Relaxed structures: Hf3ZrS7Se

In Hf3ZrS7Se, one Hf atom in 6 (site 2 of 3) was replaced by V, Y or Nb. All runs used one cell of 24 atoms, in which the atoms and the lattice relaxed.

Hf3ZrS7Se (P1), relaxed in PBE+D3(BJ) (GPAW):
24
Lattice="1.5849 -3.63 -6.0843 1.5844 3.6298 -6.0843 10.4261 -1.8156 5.9599" pbc="T T T"
Hf 7.97 -1.815 -7.669
S 3.555 0 -7.749
S 9.106 0 -6.289
Zr 1.654 -3.63 -6.057
Zr 1.654 0 -6.057
S 6.038 -1.816 -6.011
S 2.776 -1.815 -4.679
S 2.776 1.815 -4.679
Hf 7.172 0 -4.631
S 11.702 -1.816 -4.528
S 8.309 -1.815 -3.255
S 8.309 1.815 -3.255
S 5.249 -3.63 -2.963
Hf 0.837 -1.815 -3.048
S 5.249 -0.001 -2.963
Hf 0.836 1.815 -3.048
S 1.97 0 -1.665
Hf 6.385 -1.815 -1.585
Se 10.741 -3.631 -1.544
Se 10.741 -0.001 -1.544
S 7.521 0 -0.204
S 4.453 -1.815 0.074
Hf 5.587 0 1.453
S 10.118 -1.816 1.556

V substituting for Hf (site 2 of 3) in Hf3ZrS7Se (P1), 1 in 6, spin-polarized, relaxed in PBE+D3(BJ) (GPAW):
24
Lattice="1.5628 -3.5888 -6.0161 1.5612 3.5886 -6.0164 10.3542 -1.797 5.9134" pbc="T T T"
S 3.541 0.005 -7.656
S 9.014 0.078 -6.264
Zr 1.625 -3.588 -5.986
Zr 1.644 0 -5.98
S 5.957 -1.796 -5.945
S 2.769 -1.8 -4.607
Hf 7.104 0.003 -4.576
S 2.782 1.8 -4.609
S 11.564 -1.802 -4.463
S 8.265 1.793 -3.208
S 8.193 -1.795 -3.128
Hf 0.809 -1.794 -3.013
Hf 0.823 1.794 -3.009
S 5.219 -3.508 -2.872
S 5.218 -0.084 -2.873
V 6.353 -1.796 -1.563
S 1.971 -0.005 -1.636
Hf 6.331 1.793 -1.566
Se 10.627 -3.585 -1.504
Se 10.62 -0.011 -1.501
S 7.451 -0.08 -0.247
S 4.47 -1.796 -0.007
Hf 5.542 -0.005 1.44
S 10.013 -1.793 1.55

Y substituting for Hf (site 2 of 3) in Hf3ZrS7Se (P1), 1 in 6, relaxed in PBE+D3(BJ) (GPAW):
24
Lattice="1.6153 -3.6627 -6.1379 1.6469 3.6689 -6.1334 10.2713 -1.7845 5.8925" pbc="T T T"
Hf 7.974 -1.805 -7.79
S 3.588 -0.002 -7.814
S 9.116 -0.072 -6.339
Zr 1.677 -3.663 -6.107
S 6.025 -1.8 -6.12
Zr 1.686 0.002 -6.107
S 2.786 -1.833 -4.726
S 11.642 -1.771 -4.683
Hf 7.163 0.028 -4.728
S 2.794 1.829 -4.724
S 8.333 -1.812 -3.436
S 8.304 1.854 -3.331
S 5.203 -3.729 -3.111
Hf 0.856 -1.83 -3.077
S 5.219 0.126 -3.108
Hf 0.865 1.836 -3.076
Se 10.642 -3.608 -1.68
Y 6.344 -1.808 -1.657
S 1.961 -0.001 -1.68
Se 10.661 0.062 -1.679
S 7.486 0.114 -0.203
S 4.351 -1.803 0.116
Hf 5.531 0.025 1.407
S 10.005 -1.778 1.454

Nb substituting for Hf (site 2 of 3) in Hf3ZrS7Se (P1), 1 in 6, spin-polarized, relaxed in PBE+D3(BJ) (GPAW):
24
Lattice="1.5677 -3.5968 -6.0288 1.5672 3.5966 -6.0289 10.4105 -1.7991 5.9311" pbc="T T T"
S 3.547 0.002 -7.673
S 9.082 0.035 -6.236
Zr 1.633 -3.597 -6.001
S 5.993 -1.799 -5.951
Zr 1.642 0 -5.998
S 2.775 -1.801 -4.625
Hf 7.142 0.001 -4.579
S 2.779 1.801 -4.626
S 11.64 -1.801 -4.467
S 8.278 -1.799 -3.17
S 8.297 1.798 -3.209
Hf 0.822 -1.798 -3.02
Hf 0.827 1.798 -3.018
S 5.216 -3.562 -2.909
S 5.215 -0.036 -2.909
Nb 6.368 -1.798 -1.561
S 1.976 -0.002 -1.642
Hf 6.365 1.798 -1.56
Se 10.692 -3.595 -1.507
Se 10.689 -0.005 -1.506
S 7.514 -0.035 -0.207
S 4.445 -1.799 0.041
Hf 5.575 -0.001 1.45
S 10.077 -1.798 1.56
